Relaxed structures: KLiS

In KLiS, every Li atom was replaced by Na or Rb. Each began in the structure of KLiS, and the atoms and the lattice relaxed within its symmetry.

KLiS (P63/mmc), relaxed in LDA (GPAW):
{"group": "P6_3/mmc", "cell": {"a": 4.123, "c": 8.59}, "sites": [["K", "2a", 0, 0, 0], ["Li", "2c", "1/3", "2/3", 0.25], ["S", "2d", "1/3", "2/3", 0.75]]}

KNaS (P63/mmc), unstable to distortion according to a learned potential, relaxed in PBEsol (Quantum ESPRESSO):
{"group": "P6_3/mmc", "cell": {"a": 4.705, "c": 7.774}, "sites": [["K", "2a", 0, 0, 0], ["Na", "2c", "1/3", "2/3", 0.25], ["S", "2d", "1/3", "2/3", 0.75]]}

KNaS (P63/mmc), unstable to distortion according to a learned potential, relaxed in r2SCAN (VASP):
{"group": "P6_3/mmc", "cell": {"a": 4.71, "c": 7.941}, "sites": [["K", "2a", 0, 0, 0], ["Na", "2c", "1/3", "2/3", 0.25], ["S", "2d", "1/3", "2/3", 0.75]]}

KNaS (P63/mmc), unstable to distortion according to a learned potential, relaxed in LDA (GPAW) (doubtful: it relaxed to a cell whose proportions differ from the given one's by over 8%):
{"group": "P6_3/mmc", "cell": {"a": 4.65, "c": 7.392}, "sites": [["K", "2a", 0, 0, 0], ["Na", "2c", "1/3", "2/3", 0.25], ["S", "2d", "1/3", "2/3", 0.75]]}

KRbS (P63/mmc), unstable to distortion according to a learned potential, relaxed in PBEsol (Quantum ESPRESSO):
{"group": "P6_3/mmc", "cell": {"a": 5.404, "c": 7.16}, "sites": [["K", "2a", 0, 0, 0], ["Rb", "2c", "1/3", "2/3", 0.25], ["S", "2d", "1/3", "2/3", 0.75]]}

KRbS (P63/mmc), unstable to distortion according to a learned potential, relaxed in r2SCAN (VASP):
{"group": "P6_3/mmc", "cell": {"a": 5.466, "c": 7.219}, "sites": [["K", "2a", 0, 0, 0], ["Rb", "2c", "1/3", "2/3", 0.25], ["S", "2d", "1/3", "2/3", 0.75]]}

KRbS (P63/mmc), unstable to distortion according to a learned potential, relaxed in LDA (GPAW):
{"group": "P6_3/mmc", "cell": {"a": 5.312, "c": 6.917}, "sites": [["K", "2a", 0, 0, 0], ["Rb", "2c", "1/3", "2/3", 0.25], ["S", "2d", "1/3", "2/3", 0.75]]}
